AuCu5Br6 (P3m1)

This crystal was modelled from AuCu5I6 (P3m1; itself made from CuI by substitution) by replacing I by Br.

GPAW relaxed the cell in PBEsol, with GPAW's PBE PAW data sets, plane waves to 550 eV, Gaussian smearing of 0.02 eV. That geometry also served for r2SCAN+D3(BJ) (GPAW) and PBE (VASP). A copy was also relaxed with the machine-learned potential SevenNet-0.

Computing times, on virtual CPUs of a shared server
Method | k-points | One run
PBEsol (GPAW) | 7×7×1 | 2 min on 2 CPUs
PBE (VASP) | 7×7×1 | not given
r2SCAN+D3(BJ) (GPAW) | 7×7×1 | 3.6 min on 2 CPUs
SevenNet-0 | n/a | under 1 s on 1 CPU
One run is the wall time to compute the 12-atom cell from scratch, at fixed geometry with those k-points, plus any analysis of its bands, orbitals and charges, which differs between methods.

A machine-learned potential finds that this structure, once disturbed, distorts and gains at least 28 meV per atom. The formation energy's elemental references include the Br2 molecule.

The crystal is trigonal (P3m1). Its primitive cell in extended XYZ format, in Å:
12
Lattice="0 -3.4339 1.9825 0 3.4339 1.9825 -20.2443 0 0" pbc="T T T"
Cu -5.777 0 0
Cu -2.521 -1.145 1.983
Cu -9.032 -1.145 1.983
Cu -19.507 0 0
Cu -16.246 -1.145 1.983
Br -3.362 0 0
Br -0.106 -1.145 1.983
Br -9.87 0 0
Br -6.618 -1.145 1.983
Br -17.094 0 0
Br -13.859 -1.145 1.983
Au -12.412 0 0

Cu has 4 Br at 2.39 to 2.44 Å; Au has 4 Br at 2.54 to 2.71 Å.

Band gap (eV): PBEsol gives 0.07, r2SCAN+D3(BJ) gives 0.44, PBE gives 0.17
Formation energy (eV/atom): PBEsol gives −0.255, SevenNet-0 gives −0.272
Volume per atom (Å³): PBEsol gives 22.97, SevenNet-0 gives 24.10

The PBEsol gap is so narrow that the bands may be crossed or inverted. The tight-binding model GFN1-xTB disagrees on the band gap, giving 1.06 eV.

At 0 K, SevenNet-0 finds it unstable, with imaginary vibration at the zone centre (down to 60i cm⁻¹).